Computed properties of Co8Ni (I4/mmm)

The starting structure is a calculated one from the Alexandria database (agm002264821).

The geometry is from r2SCAN (our DFT code, 500 eV cutoff) under symmetry constraints. Values from the hybrid HSE06 (our DFT code) and PBEsol (our DFT code) follow a separate relaxation.

Computing times, on virtual CPUs of a shared AMD EPYC server
Method | k-points | One run
r2SCAN (our DFT code) | 10×10×10 | 2.1 min on 2 CPUs
PBEsol (our DFT code) | 10×10×10 | 1.8 min on 1 CPU
TM (VASP) | 10×10×10 | not given
r2SCAN+rVV10 (our DFT code) | 10×10×10 | 56 s on 2 CPUs
HSE06 (our DFT code) | 10×10×10 | 2 min on 16 CPUs
HSE12s (our DFT code) | 10×10×10 | 2.9 min on 16 CPUs
PBEsol+DMFT (w2dynamics) | 10×10×10 | not given
One run is the wall time to compute the 9-atom cell from scratch, at fixed geometry with those k-points, plus any analysis of its bands, orbitals and charges, which differs between methods. DMFT's k-points and times are for primitive cells, which can have fewer atoms, and one run covers its bands and all the iterations of its loop.

r2SCAN tends to overstate a metal's moments. HSE06 tends to make a metal's bands too wide and its moments too large, so a GGA is often nearer to measurement. The density of states is a broadened average over interpolated bands, and can be 20% or more from the value at the Fermi level itself. Bulk Co8Ni was computed with parallel spins. At its relaxed geometry under PBEsol, one antiparallel start ends about 130 meV per magnetic atom higher, and no other order was tried.

The crystal is tetragonal (I4/mmm). Its primitive cell in fractional coordinates:
a, b, c = 5.55, 5.55, 5.55 Å; α, β, γ = 95.72°, 95.72°, 143.2°
Co 0.3333 0.3333 0.6667
Co 0.6667 0.6667 0.3333
Co 0.3333 0.6667 0
Co 0.6667 0.3333 0
Co 0 0.333 0.333
Co 0 0.667 0.667
Co 0.333 0 0.333
Co 0.667 0 0.667
Ni 0 0 0

At 0 K, PBEsol finds no imaginary vibration at the zone centre.

Property | Method and value
Formation energy (eV/atom) | r2SCAN gives −0.020, HSE06 gives −0.157, PBEsol gives 0.016
Spin moment per atom (μB) | r2SCAN gives 1.72, HSE06 gives 1.79, PBEsol gives 1.50
Volume per atom (Å³) | r2SCAN gives 10.80, HSE06 gives 11.38, PBEsol gives 10.41
Bulk modulus (GPa) | r2SCAN gives 206, PBEsol gives 244
Density of states at E_F (states/eV per atom) | r2SCAN gives 0.76, HSE06 gives 0.40, PBEsol gives 1.13
Shear modulus (GPa) | r2SCAN gives 102, PBEsol gives 115

It has no band gap in r2SCAN, and the states at the Fermi level are mainly Co d. It has none in HSE06 or HSE12s either. The force field EAM disagrees on the shear modulus, giving 63 GPa. The hybrid HSE12s in our DFT code disagrees on the volume per atom, giving 12.43 Å³. Dynamical mean-field theory (PBEsol+DMFT in w2dynamics; U = 7.3 eV and J = 0.88 eV on Co d; U = 8.5 eV and J = 0.93 eV on Ni d) describes the paramagnet at 600 K. Such results depend on U and J. The paramagnet is a Fermi liquid. It has a mass enhancement of 2.4 and unscreened d moments of up to 0.8 μB.